Tetragonal Sr2HgH6 from first principles

Sr2HgH6 was modelled from Ba2HgH6 (I4/mmm; itself made from Ba2ZnF6 by substitution) by replacing Ba by Sr.

Method
Structure relaxed by r2SCAN in the program VASP. Also run on that structure: LAK (VASP). Relaxed separately: PBEsol (GPAW) and the machine-learned potential PET-OMAD-S.

Computing times, on virtual CPUs of a shared Intel Xeon server
Method | k-points | One run
r2SCAN (VASP) | 8×8×8 | not given
PBEsol (GPAW) | 8×8×8 | 2.5 min on 2 CPUs
LAK (VASP) | 8×8×8 | not given
PET-OMAD-S | n/a | under 1 s on 1 CPU
One run is the wall time to compute the 9-atom cell from scratch, at fixed geometry with those k-points, plus any analysis of its bands, orbitals and charges, which differs between methods.

A machine-learned potential finds that this structure, once disturbed, distorts and gains at least 56 meV per atom. Spin-orbit coupling is left out of the properties listed below, though the crystal holds Hg. The density of states is a broadened average over interpolated bands, and can be 20% or more from the value at the Fermi level itself.

Structure
The crystal is tetragonal (I4/mmm). Its primitive cell in fractional coordinates:
a, b, c = 4.216, 4.216, 7.246 Å; α, β, γ = 106.91°, 73.09°, 90°
H 0.6352 0.3648 0.7295
H 0.3648 0.6352 0.2705
H 0.5 0 0
H 0.25 0.25 0.5
H 0.75 0.75 0.5
H 0 0.5 0
Sr 0.8481 0.1519 0.3038
Sr 0.1519 0.8481 0.6962
Hg 0.5 0.5 0

Properties
Property | r2SCAN | PBEsol | PET-OMAD-S | LAK
Band gap (eV) | 0.00 | 0.00 | n/a | 0.17
Formation energy (eV/atom) | −0.295 | −0.298 | −0.311 | n/a
Volume per atom (Å³) | 13.04 | 12.48 | 12.36 | n/a
Bulk modulus (GPa) | n/a | n/a | 39 | n/a
Density of states at E_F (states/eV per atom) | 0.01 | 0.05 | n/a | n/a

It has no band gap in r2SCAN. Local-orbital LDA in the program SIESTA disagrees on the formation energy, giving −0.556 eV/atom.

Stability
At 0 K, PET-OMAD-S finds it unstable, with imaginary vibration at the zone centre (down to 292i cm⁻¹).